Relaxed structures: BeZnTe2

In BeZnTe2, every Te atom was replaced by S or Se. Each began in the structure of BeZnTe2, and the atoms and the lattice relaxed within its symmetry.

BeZnTe2 (P3m1), relaxed in AM05 (Quantum ESPRESSO):
{"group": "P3m1", "cell": {"a": 4.128, "c": 6.826}, "sites": [["Be", "1b", "1/3", "2/3", 0.9993], ["Te", "1b", "1/3", "2/3", 0.3573], ["Te", "1c", "2/3", "1/3", 0.8886], ["Zn", "1c", "2/3", "1/3", 0.5048]]}

BeZnS2 (P3m1), relaxed in AM05 (Quantum ESPRESSO):
{"group": "P3m1", "cell": {"a": 3.603, "c": 5.959}, "sites": [["Be", "1b", "1/3", "2/3", 0.0007], ["S", "1b", "1/3", "2/3", 0.3521], ["S", "1c", "2/3", "1/3", 0.8919], ["Zn", "1c", "2/3", "1/3", 0.5053]]}
